Orthorhombic NbMo5RuIr from first principles

This crystal was built from WMo5RuIr (Pmm2; itself made from Mo6RuIr by substitution) by replacing W by Nb.

r2SCAN: meta-GGA DFT (our DFT code), gave the structure
HSE06: hybrid DFT (our DFT code), at the r2SCAN geometry
PBEsol: plane-wave DFT (our DFT code), relaxed for itself
MACE-MPA-0: machine-learned potential, relaxed for itself

Computing times, on virtual CPUs of a shared AMD EPYC server
Method | k-points | One run
r2SCAN (our DFT code) | 8×8×8 | 2.8 min on 1 CPU
r2SCAN (GPAW) | 8×8×8 | not given
PBEsol (our DFT code) | 8×8×8 | 96 s on 1 CPU
r2SCAN-L (VASP) | 8×8×8 | not given
revTPSS (VASP) | 8×8×8 | not given
HSE06 (our DFT code) | 7×7×7 | 59 s on 8 CPUs
HISS (our DFT code) | 7×7×7 | 63 s on 8 CPUs
MACE-MPA-0 | n/a | under 1 s on 1 CPU
One run is the wall time to compute the 8-atom cell from scratch, at fixed geometry with those k-points, plus any analysis of its bands, orbitals and charges, which differs between methods.

HSE06 tends to make a metal's bands too wide and its moments too large, so a GGA is often nearer to measurement. The density of states is a broadened average over interpolated bands, and can be 20% or more from the value at the Fermi level itself.

{"space_group": "Pmm2 (No. 25)", "abc_angstrom": [4.992, 4.993, 4.99], "angles": [90, 90, 90], "sites": [["Mo", "2h", 0.5, 0.2484, 0.0058], ["Mo", "2e", 0.2487, 0, 0.495], ["Mo", "1b", 0, 0.5, 0.2487], ["Ru", "1a", 0, 0, 0.992], ["Nb", "1b", 0, 0.5, 0.7508], ["Ir", "1d", 0.5, 0.5, 0.5067]]}

Property | r2SCAN | HSE06 | PBEsol | MACE-MPA-0
Formation energy (eV/atom) | −0.085 | n/a | −0.082 | −0.078
Volume per atom (Å³) | 15.55 | n/a | 15.28 | 15.56
Bulk modulus (GPa) | n/a | n/a | 287 | 208
Density of states at E_F (states/eV per atom) | 1.04 | 0.79 | 1.10 | n/a
Shear modulus (GPa) | n/a | n/a | 115 | 70
Debye temperature from elasticity (K) | n/a | n/a | 420 | 329
Highest phonon at Γ (cm⁻¹) | n/a | n/a | 323 | 211

It has no band gap in r2SCAN, and the states at the Fermi level are mainly Mo d. It has none in HSE06 or HISS either.

At 0 K, PBEsol finds an imaginary vibration in a supercell of 144 atoms, which may only come from too few k-points.